Relaxed structures: CoNiB2

Films of CoNiB2 with (100) faces were cut to different thicknesses. Each has the bulk's composition, and bare surfaces. Indices refer to the conventional cell of the ordered crystal (Pmn21). The in-plane lattice was held at the bulk's, and all atoms relaxed.

The (100) surface of CoNiB2 (Pmn21), 4.5 Å film, relaxed in PBEsol:
12
Lattice="5.3486 0 0 0 3.8767 0 0 0 15.9712" pbc="T T F"
B 1.584 0.463 6.544
B 4.167 1.485 6.558
Co 2.281 2.349 6.571
Ni 4.967 3.446 6.602
Co 3.078 0.485 7.986
Ni 0.367 1.474 7.986
B 3.727 2.472 7.986
B 1.19 3.343 7.986
B 1.584 0.463 9.427
B 4.167 1.485 9.413
Co 2.281 2.349 9.401
Ni 4.967 3.446 9.369

The (100) surface of CoNiB2 (Pmn21), 5.9 Å film, relaxed in PBEsol:
16
Lattice="5.3486 0 0 0 3.8767 0 0 0 17.4568" pbc="T T F"
B 1.598 0.477 6.528
B 4.147 1.461 6.556
Co 2.299 2.355 6.568
Ni 4.965 3.438 6.594
Co 3.075 0.474 7.994
Ni 0.365 1.477 7.967
B 3.772 2.436 7.987
B 1.196 3.388 7.956
B 1.577 0.498 9.47
B 4.153 1.45 9.501
Co 2.273 2.412 9.463
Ni 4.983 3.415 9.49
Co 3.05 0.417 10.889
Ni 0.384 1.5 10.862
B 3.75 2.416 10.929
B 1.201 3.399 10.9

The (100) surface of CoNiB2 (Pmn21), 7.4 Å film, relaxed in PBEsol:
20
Lattice="5.3486 0 0 0 3.8767 0 0 0 18.9424" pbc="T T F"
B 1.594 0.477 6.528
B 4.137 1.449 6.553
Co 2.302 2.358 6.565
Ni 4.961 3.434 6.597
Co 3.071 0.48 8.005
Ni 0.371 1.474 7.968
B 3.767 2.441 7.979
B 1.203 3.381 7.957
B 1.541 0.471 9.471
B 4.154 1.489 9.471
Co 2.267 2.401 9.471
Ni 4.983 3.42 9.471
Co 3.071 0.48 10.937
Ni 0.371 1.474 10.974
B 3.767 2.441 10.964
B 1.203 3.381 10.985
Ni 4.961 3.434 12.346
B 1.594 0.477 12.415
B 4.137 1.449 12.389
Co 2.302 2.358 12.378

The (100) surface of CoNiB2 (Pmn21), 8.9 Å film, relaxed in PBEsol:
24
Lattice="5.3486 0 0 0 3.8767 0 0 0 20.428" pbc="T T F"
B 1.6 0.48 6.524
B 4.14 1.445 6.551
Co 2.309 2.358 6.565
Ni 4.965 3.43 6.599
Co 3.079 0.482 8.009
Ni 0.376 1.472 7.968
B 3.772 2.44 7.979
B 1.21 3.38 7.952
B 1.549 0.475 9.462
B 4.151 1.478 9.474
Co 2.278 2.404 9.48
Ni 4.983 3.417 9.472
Co 3.071 0.465 10.948
Ni 0.366 1.479 10.956
B 3.799 2.413 10.966
B 1.197 3.417 10.954
B 1.577 0.502 12.449
Co 2.269 2.42 12.419
B 4.139 1.442 12.476
Ni 4.973 3.41 12.46
Ni 0.384 1.491 13.829
Co 3.04 0.419 13.863
B 3.749 2.418 13.904
B 1.208 3.383 13.877
